Relaxed structures: RuCoNi3Al5

A uniaxial stress strained RuCoNi3Al5 along [010]. Positive strain is tensile. Indices refer to the conventional cell of the ordered crystal (Amm2). The atoms and the rest of the lattice relaxed, so that the only stress is the imposed one.

RuCoNi3Al5 (Amm2), -3% uniaxial strain along [010], spin-polarized, relaxed in PBE (VASP):
{"group": "Amm2", "cell": {"a": 3.033, "b": 3.953, "c": 20.355}, "sites": [["Al", "2b", 0.5, 0, 0.1018], ["Al", "2b", 0.5, 0, 0.2988], ["Al", "2b", 0.5, 0, 0.5003], ["Al", "2b", 0.5, 0, 0.7021], ["Al", "2b", 0.5, 0, 0.8971], ["Co", "2a", 0, 0, 0.8001], ["Ni", "2a", 0, 0, 0.1997], ["Ni", "2a", 0, 0, 0.3973], ["Ni", "2a", 0, 0, 0.6033], ["Ru", "2a", 0, 0, 0.9995]]}

RuCoNi3Al5 (Amm2), -1.5% uniaxial strain along [010], spin-polarized, relaxed in PBE (VASP):
{"group": "Amm2", "cell": {"a": 2.999, "b": 4.014, "c": 20.382}, "sites": [["Al", "2b", 0.5, 0, 0.1016], ["Al", "2b", 0.5, 0, 0.2989], ["Al", "2b", 0.5, 0, 0.5004], ["Al", "2b", 0.5, 0, 0.7021], ["Al", "2b", 0.5, 0, 0.8972], ["Co", "2a", 0, 0, 0.8002], ["Ni", "2a", 0, 0, 0.1997], ["Ni", "2a", 0, 0, 0.3975], ["Ni", "2a", 0, 0, 0.603], ["Ru", "2a", 0, 0, 0.9994]]}

RuCoNi3Al5 (Amm2), +1.5% uniaxial strain along [010], spin-polarized, relaxed in PBE (VASP):
{"group": "Amm2", "cell": {"a": 2.953, "b": 4.136, "c": 20.376}, "sites": [["Al", "2b", 0.5, 0, 0.1015], ["Al", "2b", 0.5, 0, 0.2989], ["Al", "2b", 0.5, 0, 0.5005], ["Al", "2b", 0.5, 0, 0.702], ["Al", "2b", 0.5, 0, 0.8972], ["Co", "2a", 0, 0, 0.8003], ["Ni", "2a", 0, 0, 0.1998], ["Ni", "2a", 0, 0, 0.398], ["Ni", "2a", 0, 0, 0.6025], ["Ru", "2a", 0, 0, 0.9993]]}

RuCoNi3Al5 (Amm2), +3% uniaxial strain along [010], spin-polarized, relaxed in PBE (VASP):
{"group": "Amm2", "cell": {"a": 2.933, "b": 4.197, "c": 20.376}, "sites": [["Al", "2b", 0.5, 0, 0.1015], ["Al", "2b", 0.5, 0, 0.2989], ["Al", "2b", 0.5, 0, 0.5005], ["Al", "2b", 0.5, 0, 0.702], ["Al", "2b", 0.5, 0, 0.8972], ["Co", "2a", 0, 0, 0.8003], ["Ni", "2a", 0, 0, 0.1998], ["Ni", "2a", 0, 0, 0.3981], ["Ni", "2a", 0, 0, 0.6023], ["Ru", "2a", 0, 0, 0.9993]]}

RuCoNi3Al5 (Amm2), +3% uniaxial strain along [010], other dimensions held, spin-polarized, relaxed in PBE (VASP):
{"group": "Amm2", "cell": {"a": 2.974, "b": 4.197, "c": 20.381}, "sites": [["Al", "2b", 0.5, 0, 0.1014], ["Al", "2b", 0.5, 0, 0.299], ["Al", "2b", 0.5, 0, 0.5004], ["Al", "2b", 0.5, 0, 0.702], ["Al", "2b", 0.5, 0, 0.8973], ["Co", "2a", 0, 0, 0.8003], ["Ni", "2a", 0, 0, 0.1997], ["Ni", "2a", 0, 0, 0.3981], ["Ni", "2a", 0, 0, 0.6024], ["Ru", "2a", 0, 0, 0.9993]]}
